PtSiGe (Imma)

PtSiGe was derived from PtSi2 (Fm-3m) by making a 1 + 1 superlattice of Si and Ge (001) planes, then rearranging the Ge and Si atoms into a pattern of space group Ima2.

We optimised the atoms and lattice with plane-wave r2SCAN in VASP, keeping the symmetry. We then ran TM (VASP) on the result. For comparison we relaxed it with PBEsol (GPAW) and the machine-learned potential MACE-MPA-0.

Computing times, on virtual CPUs of a shared AMD EPYC server
Method | k-points | One run
r2SCAN (VASP) | 6×6×6 | not given
r2SCAN (GPAW) | 6×6×6 | 6.3 min on 8 CPUs
PBEsol (GPAW) | 6×6×6 | 3 min on 8 CPUs
TM (VASP) | 6×6×6 | not given
MACE-MPA-0 | n/a | under 1 s on 1 CPU
One run is the wall time to compute the 12-atom cell from scratch, at fixed geometry with those k-points, plus any analysis of its bands, orbitals and charges, which differs between methods.

TM is Tao and Mo's meta-GGA, which comes from an expansion of the density matrix. The density of states is a broadened average over interpolated bands, and can be 20% or more from the value at the Fermi level itself. The k-mesh alone can make changes of about 3% in the density of states, so its trend here is hardly resolved.

Property | Method and value
Formation energy (eV/atom) | r2SCAN gives −0.348, PBEsol gives −0.412, MACE-MPA-0 gives −0.367
Volume per atom (Å³) | r2SCAN gives 17.04, PBEsol gives 16.99, MACE-MPA-0 gives 17.59
Bulk modulus (GPa) | MACE-MPA-0 gives 139
Density of states within 0.4 eV of E_F (states/eV per atom) | r2SCAN gives 0.29, PBEsol gives 0.34, TM gives 0.34

It has no band gap in r2SCAN.

At 0 K, MACE-MPA-0 finds no imaginary vibration in a supercell of 48 atoms. In r2SCAN another ordering, of space group P4/nmm, lies 18 meV/atom lower.

The crystal is orthorhombic (Imma). Its primitive cell in POSCAR format:
PtSiGe
1.0
-4.1437 4.1437 0
-4.1179 -4.1179 0
0.0129 -4.1308 5.9903
Ge Si Pt
4 4 4
Direct
0.8768 0.6232 0.2537
0.6232 0.3768 0.7463
0.3768 0.6232 0.2537
0.1232 0.3768 0.7463
0.3732 0.1268 0.2464
0.1268 0.8732 0.7536
0.8732 0.1268 0.2464
0.6268 0.8732 0.7536
0 0 0
0.5 0.5 0
0.25 0.2202 0.5
0.75 0.7798 0.5